Relaxed structures: SnGeSeTe

In SnGeSeTe, every Ge atom was replaced by Zn, Cd or Pb. Each began in the structure of SnGeSeTe, and the atoms and the lattice relaxed within its symmetry.

SnGeSeTe (P21/m), relaxed in rev-vdW-DF2 (VASP):
{"group": "P2_1/m", "cell": {"a": 4.744, "b": 4.144, "c": 11.398, "beta": 90.63}, "sites": [["Ge", "2e", 0.1472, 0.75, 0.0991], ["Se", "2e", 0.4896, 0.25, 0.1325], ["Sn", "2e", 0.4202, 0.75, 0.6254], ["Te", "2e", 0.0164, 0.75, 0.3409]]}

SnPbSeTe (P4/nmm), relaxed in rev-vdW-DF2 (VASP):
{"group": "P4/nmm", "origin": 2, "cell": {"a": 4.426, "c": 12.557}, "sites": [["Pb", "2c", 0.25, 0.25, 0.12], ["Se", "2c", 0.25, 0.25, 0.8713], ["Sn", "2c", 0.25, 0.25, 0.636], ["Te", "2c", 0.25, 0.25, 0.376]]}

SnCdSeTe (P21/m), held on the lattice of SnGeSeTe, relaxed in rev-vdW-DF2 (VASP):
{"group": "P2_1/m", "cell": {"a": 4.742, "b": 4.145, "c": 11.407, "beta": 90.61}, "sites": [["Cd", "2e", 0.4128, 0.75, 0.1187], ["Se", "2e", 0.2131, 0.75, 0.8933], ["Sn", "2e", 0.2405, 0.75, 0.6423], ["Te", "2e", 0.2437, 0.75, 0.3614]]}
